Monoclinic ZrNb5C6 from first principles

ZrNb5C6 was derived from ZrTa5C6 (C2/m; itself made from TaC by substitution) by replacing Ta by Nb.

How was it computed?
The geometry is from r2SCAN (VASP, 520 eV cutoff) under symmetry constraints. Values from PBE (VASP) and the machine-learned potential MACE-MPA-0 follow a separate relaxation.

Computing times, on virtual CPUs of a shared server
Method | k-points | One run
r2SCAN (VASP) | 8×8×5 | 3.5 min on 8 CPUs
PBE (VASP) | 8×8×5 | 5.3 min on 2 CPUs
MACE-MPA-0 | n/a | under 1 s on 1 CPU
One run is the wall time to compute the 12-atom cell from scratch, at fixed geometry with those k-points, plus any analysis of its bands, orbitals and charges, which differs between methods.

The density of states is a broadened average over interpolated bands, and can be 20% or more from the value at the Fermi level itself. The formation energy's elemental references include diamond-cubic C.

What does the calculation predict?
Method | Formation energy (eV/atom) | Volume per atom (Å³) | Bulk modulus (GPa) | Density of states within 0.4 eV of E_F (states/eV per atom)
r2SCAN | −0.767 | 11.51 | n/a | 0.34
PBE | −0.673 | 11.52 | n/a | 0.36
MACE-MPA-0 | −0.616 | 11.67 | 320 | n/a

It has no band gap in r2SCAN, and the states at the Fermi level are mainly Nb d.

What is known of its stability?
At 0 K, MACE-MPA-0 finds no imaginary vibration at the zone centre.

Where are the atoms?
The crystal is monoclinic (C2/m). Its primitive cell in fractional coordinates:
a, b, c = 5.528, 5.528, 6.388 Å; α, β, γ = 106.78°, 106.78°, 48.26°
C 0.5 0.5 0.5
C 0.8312 0.8312 0.1617
C 0.5 0.5 0
C 0.1688 0.1688 0.8383
C 0.8311 0.8311 0.6696
C 0.1689 0.1689 0.3304
Zr 0 0 0.5
Nb 0 0 0
Nb 0.3339 0.3339 0.6687
Nb 0.6661 0.6661 0.3313
Nb 0.3333 0.3333 0.1658
Nb 0.6667 0.6667 0.8342